MgHfPd (P4/nmm)

This crystal was modelled from MgTiPd (P21/m) by replacing Ti by Hf.

r2SCAN: meta-GGA DFT (our DFT code), gave the structure
HSE06: hybrid DFT (our DFT code), relaxed for itself
PBEsol: plane-wave DFT (our DFT code), relaxed for itself
PET-OMat-S: machine-learned potential, relaxed for itself

Computing times, on virtual CPUs of a shared Intel Xeon server
Method | k-points | One run
r2SCAN (our DFT code) | 12×12×4 | 3.3 min on 1 CPU
r2SCAN (VASP) | 12×12×4 | not given
PBEsol (our DFT code) | 12×12×4 | 2.5 min on 1 CPU
r2SCAN (our DFT code, second run) | 12×12×4 | 2.4 min on 1 CPU
HSE06 (our DFT code) | 10×10×3 | 2.2 min on 6 CPUs
HISS (our DFT code) | 10×10×3 | 2.5 min on 6 CPUs
PET-OMat-S | n/a | under 1 s on 1 CPU
One run is the wall time to compute the 6-atom cell from scratch, at fixed geometry with those k-points, plus any analysis of its bands, orbitals and charges, which differs between methods.

HSE06 tends to make a metal's bands too wide and its moments too large, so a GGA is often nearer to measurement. The density of states is a broadened average over interpolated bands, and can be 20% or more from the value at the Fermi level itself.

The crystal is tetragonal (P4/nmm). Its primitive cell in JSON:
{"lattice_angstrom": [[3.2817, 0.0, 0.2261], [0.0, 3.2894, 0.0], [-0.7019, 0.0, 10.1888]], "species": ["Mg", "Mg", "Hf", "Hf", "Pd", "Pd"], "fractional": [[0.25, 0.75, 0.096], [0.75, 0.25, 0.904], [0.25, 0.75, 0.4032], [0.75, 0.25, 0.5968], [0.25, 0.75, 0.7582], [0.75, 0.25, 0.2418]]}

Formation energy (eV/atom): r2SCAN gives −0.540, HSE06 gives −0.617, PBEsol gives −0.530, PET-OMat-S gives −0.546
Volume per atom (Å³): r2SCAN gives 18.42, HSE06 gives 18.59, PBEsol gives 18.12, PET-OMat-S gives 18.79
Bulk modulus (GPa): HSE06 gives 90, PBEsol gives 91, PET-OMat-S gives 80
Density of states at E_F (states/eV per atom): r2SCAN gives 0.52, HSE06 gives 0.47, PBEsol gives 0.54
Shear modulus (GPa): PBEsol gives 49, PET-OMat-S gives 39
Debye temperature from elasticity (K): PBEsol gives 288, PET-OMat-S gives 259
Highest phonon at Γ (cm⁻¹): r2SCAN gives 287, HSE06 gives 284, PBEsol gives 285, PET-OMat-S gives 269

It has no band gap in r2SCAN. It has none in HSE06 or HISS either.

At 0 K, r2SCAN finds no imaginary vibration at the zone centre.